Crystal record: FeRe2CSn (P4/mmm)

This crystal was derived from FeMn2CSn (P4/mmm; itself made from Mn3SnC by substitution) by replacing Mn by Re.

We optimised the atoms and lattice with plane-wave PBE in VASP, keeping the symmetry. For comparison we relaxed it with the machine-learned potential MACE-MPA-0 and revTPSS (VASP).

Computing times, on virtual CPUs of a shared server
Method | k-points | One run
PBE (VASP) | 9×9×9 | 4.3 min on 1 CPU
revTPSS (VASP) | 9×9×9 | 2.6 min on 4 CPUs
MACE-MPA-0 | n/a | under 1 s on 1 CPU
One run is the wall time to compute the 5-atom cell from scratch, at fixed geometry with those k-points, plus any analysis of its bands, orbitals and charges, which differs between methods.

A machine-learned potential finds that this structure, once disturbed, distorts and gains at least 27 meV per atom. The formation energy's elemental references include diamond-cubic C. Bulk FeRe2CSn was computed with parallel spins. At its relaxed geometry under PBE, the lower of two antiparallel starts ends about 30 meV per magnetic atom lower, so the moment, gap and stability given are not the ground state's.

data_FeRe2CSn
_symmetry_space_group_name_H-M 'P4/mmm'
_symmetry_Int_Tables_number 123
_cell_length_a 4.165
_cell_length_b 4.165
_cell_length_c 3.905
_cell_angle_alpha 90
_cell_angle_beta 90
_cell_angle_gamma 90
loop_
_atom_site_label
_atom_site_fract_x
_atom_site_fract_y
_atom_site_fract_z
C1 0.5 0.5 0.5
Re1 0 0.5 0.5
Fe1 0.5 0.5 0
Sn1 0 0 0

Property | Method and value
Formation energy (eV/atom) | PBE gives 0.331, MACE-MPA-0 gives 0.290, revTPSS gives 0.251
Spin moment per atom (μB) | PBE gives 0.27, revTPSS gives 0.29
Volume per atom (Å³) | PBE gives 13.55, MACE-MPA-0 gives 12.97, revTPSS gives 13.16
Bulk modulus (GPa) | MACE-MPA-0 gives 318

It has no band gap in PBE, and the states at the Fermi level are mainly Re d and Fe d.

At 0 K, MACE-MPA-0 finds it unstable, with imaginary vibration in a supercell of 40 atoms (down to 66i cm⁻¹). In PBE it is unstable against its elements.